Relaxed structures: ZrS

Biaxial strain was applied to ZrS in the (100) plane. Positive strain is tensile. The atoms and the rest of the lattice relaxed, so that the only stress is the imposed one.

ZrS (P4/nmm), relaxed in MS2 (GPAW):
{"group": "P4/nmm", "origin": 2, "cell": {"a": 3.591, "c": 5.516}, "sites": [["S", "2c", 0.25, 0.25, 0.2987], ["Zr", "2c", 0.25, 0.25, 0.8133]]}

ZrS (P4/nmm), -1% biaxial strain in the (100) plane, relaxed in r2SCAN (VASP):
{"group": "Pmmn", "origin": 2, "cell": {"a": 3.564, "b": 3.637, "c": 5.5}, "sites": [["S", "2b", 0.25, 0.75, 0.7033], ["Zr", "2b", 0.25, 0.75, 0.1876]]}

ZrS (P4/nmm), -1% biaxial strain in the (100) plane, relaxed in PBE (VASP):
{"group": "Pmmn", "origin": 2, "cell": {"a": 3.571, "b": 3.647, "c": 5.481}, "sites": [["S", "2b", 0.25, 0.75, 0.7046], ["Zr", "2b", 0.25, 0.75, 0.1896]]}

ZrS (P4/nmm), -1% biaxial strain in the (100) plane, relaxed in PBEsol (Quantum ESPRESSO):
{"group": "Pmmn", "origin": 2, "cell": {"a": 3.542, "b": 3.612, "c": 5.342}, "sites": [["S", "2b", 0.25, 0.75, 0.7051], ["Zr", "2b", 0.25, 0.75, 0.194]]}

ZrS (P4/nmm), -1% biaxial strain in the (100) plane, relaxed in LDA (CP2K):
{"group": "Pmmn", "origin": 2, "cell": {"a": 3.517, "b": 3.586, "c": 5.286}, "sites": [["S", "2b", 0.25, 0.75, 0.7058], ["Zr", "2b", 0.25, 0.75, 0.1951]]}

ZrS (P4/nmm), +1% biaxial strain in the (100) plane, relaxed in r2SCAN (VASP):
{"group": "Pmmn", "origin": 2, "cell": {"a": 3.564, "b": 3.637, "c": 5.611}, "sites": [["S", "2b", 0.25, 0.75, 0.7049], ["Zr", "2b", 0.25, 0.75, 0.1842]]}

ZrS (P4/nmm), +1% biaxial strain in the (100) plane, relaxed in PBE (VASP):
{"group": "Pmmn", "origin": 2, "cell": {"a": 3.568, "b": 3.643, "c": 5.591}, "sites": [["S", "2b", 0.25, 0.75, 0.7046], ["Zr", "2b", 0.25, 0.75, 0.1854]]}

ZrS (P4/nmm), +1% biaxial strain in the (100) plane, relaxed in PBEsol (Quantum ESPRESSO):
{"group": "Pmmn", "origin": 2, "cell": {"a": 3.539, "b": 3.614, "c": 5.45}, "sites": [["S", "2b", 0.25, 0.75, 0.7042], ["Zr", "2b", 0.25, 0.75, 0.19]]}

ZrS (P4/nmm), +1% biaxial strain in the (100) plane, relaxed in LDA (CP2K):
{"group": "Pmmn", "origin": 2, "cell": {"a": 3.52, "b": 3.588, "c": 5.393}, "sites": [["S", "2b", 0.25, 0.75, 0.7059], ["Zr", "2b", 0.25, 0.75, 0.1918]]}

ZrS (P4/nmm), +2% biaxial strain in the (100) plane, relaxed in r2SCAN (VASP):
{"group": "Pmmn", "origin": 2, "cell": {"a": 3.527, "b": 3.673, "c": 5.667}, "sites": [["S", "2b", 0.25, 0.75, 0.7056], ["Zr", "2b", 0.25, 0.75, 0.1824]]}

ZrS (P4/nmm), +2% biaxial strain in the (100) plane, relaxed in PBE (VASP):
{"group": "Pmmn", "origin": 2, "cell": {"a": 3.531, "b": 3.679, "c": 5.647}, "sites": [["S", "2b", 0.25, 0.75, 0.7057], ["Zr", "2b", 0.25, 0.75, 0.1835]]}

ZrS (P4/nmm), +2% biaxial strain in the (100) plane, relaxed in PBEsol (Quantum ESPRESSO):
{"group": "Pmmn", "origin": 2, "cell": {"a": 3.496, "b": 3.65, "c": 5.504}, "sites": [["S", "2b", 0.25, 0.75, 0.7032], ["Zr", "2b", 0.25, 0.75, 0.1878]]}

ZrS (P4/nmm), +2% biaxial strain in the (100) plane, relaxed in MS2 (GPAW):
{"group": "Pmmn", "origin": 2, "cell": {"a": 3.515, "b": 3.663, "c": 5.625}, "sites": [["S", "2b", 0.25, 0.75, 0.7026], ["Zr", "2b", 0.25, 0.75, 0.1834]]}

ZrS (P4/nmm), +2% biaxial strain in the (100) plane, relaxed in LDA (CP2K):
{"group": "Pmmn", "origin": 2, "cell": {"a": 3.476, "b": 3.623, "c": 5.447}, "sites": [["S", "2b", 0.25, 0.75, 0.7043], ["Zr", "2b", 0.25, 0.75, 0.1892]]}

ZrS (P4/nmm), +2% biaxial strain in the (100) plane, other dimensions held, relaxed in r2SCAN (VASP):
{"group": "Pmmn", "origin": 2, "cell": {"a": 3.601, "b": 3.673, "c": 5.667}, "sites": [["S", "2b", 0.25, 0.75, 0.7086], ["Zr", "2b", 0.25, 0.75, 0.1828]]}

ZrS (P4/nmm), +2% biaxial strain in the (100) plane, other dimensions held, relaxed in PBE (VASP):
{"group": "Pmmn", "origin": 2, "cell": {"a": 3.607, "b": 3.679, "c": 5.647}, "sites": [["S", "2b", 0.25, 0.75, 0.7084], ["Zr", "2b", 0.25, 0.75, 0.1842]]}

ZrS (P4/nmm), +2% biaxial strain in the (100) plane, other dimensions held, relaxed in PBEsol (Quantum ESPRESSO):
{"group": "Pmmn", "origin": 2, "cell": {"a": 3.578, "b": 3.65, "c": 5.504}, "sites": [["S", "2b", 0.25, 0.75, 0.7077], ["Zr", "2b", 0.25, 0.75, 0.1896]]}

ZrS (P4/nmm), +2% biaxial strain in the (100) plane, other dimensions held, relaxed in LDA (CP2K):
{"group": "Pmmn", "origin": 2, "cell": {"a": 3.552, "b": 3.623, "c": 5.447}, "sites": [["S", "2b", 0.25, 0.75, 0.7085], ["Zr", "2b", 0.25, 0.75, 0.1912]]}
